Relaxed structures: TaVGe

In TaVGe, a fraction x of the Ge atoms was replaced by Si. Every composition used one cell of 9 atoms with 3 of these sites, and the atoms and the lattice relaxed.

TaVGe (P-62m), spin-polarized, relaxed in mBEEF (VASP):
{"group": "P-62m", "cell": {"a": 6.778, "c": 3.406}, "sites": [["Ge", "1a", 0, 0, 0], ["Ge", "2d", "1/3", "2/3", 0.5], ["Ta", "3f", 0, 0.4076, 0], ["V", "3g", 0, 0.7404, 0.5]]}

TaVGe (P-62m), spin-polarized, relaxed in HSE06 (our DFT code):
{"group": "P-62m", "cell": {"a": 6.799, "c": 3.464}, "sites": [["Ge", "1a", 0, 0, 0], ["Ge", "2d", "1/3", "2/3", 0.5], ["Ta", "3f", 0, 0.4069, 0], ["V", "3g", 0, 0.7435, 0.5]]}

Ta3V3SiGe2 (P-62m), spin-polarized, relaxed in PBEsol (our DFT code):
{"group": "P-62m", "cell": {"a": 6.758, "c": 3.352}, "sites": [["Ge", "2d", "1/3", "2/3", 0.5], ["Si", "1a", 0, 0, 0], ["Ta", "3f", 0, 0.3977, 0], ["V", "3g", 0, 0.7469, 0.5]]}

Ta3V3SiGe2 (P-62m), spin-polarized, relaxed in mBEEF (VASP):
{"group": "P-62m", "cell": {"a": 6.731, "c": 3.407}, "sites": [["Ge", "2d", "1/3", "2/3", 0.5], ["Si", "1a", 0, 0, 0], ["Ta", "3f", 0, 0.4026, 0], ["V", "3g", 0, 0.7483, 0.5]]}

Ta3V3SiGe2 (P-62m), spin-polarized, relaxed in HSE06 (our DFT code):
{"group": "P-62m", "cell": {"a": 6.763, "c": 3.438}, "sites": [["Ge", "2d", "1/3", "2/3", 0.5], ["Si", "1a", 0, 0, 0], ["Ta", "3f", 0, 0.4018, 0], ["V", "3g", 0, 0.748, 0.5]]}

Ta3V3Si2Ge (P-6), spin-polarized, relaxed in PBEsol (our DFT code):
{"group": "P-6", "cell": {"a": 6.724, "c": 3.341}, "sites": [["Ge", "1f", "2/3", "1/3", 0.5], ["Si", "1a", 0, 0, 0], ["Si", "1d", "1/3", "2/3", 0.5], ["Ta", "3j", 0.0142, 0.408, 0], ["V", "3k", 0.004, 0.7467, 0.5]]}

TaVSi (P-62m), spin-polarized, relaxed in PBEsol (our DFT code):
{"group": "P-62m", "cell": {"a": 6.688, "c": 3.325}, "sites": [["Si", "1a", 0, 0, 0], ["Si", "2d", "1/3", "2/3", 0.5], ["Ta", "3f", 0, 0.4052, 0], ["V", "3g", 0, 0.7431, 0.5]]}

TaVSi (P-62m), spin-polarized, relaxed in HSE06 (our DFT code):
{"group": "P-62m", "cell": {"a": 6.696, "c": 3.404}, "sites": [["Si", "1a", 0, 0, 0], ["Si", "2d", "1/3", "2/3", 0.5], ["Ta", "3f", 0, 0.4066, 0], ["V", "3g", 0, 0.7452, 0.5]]}
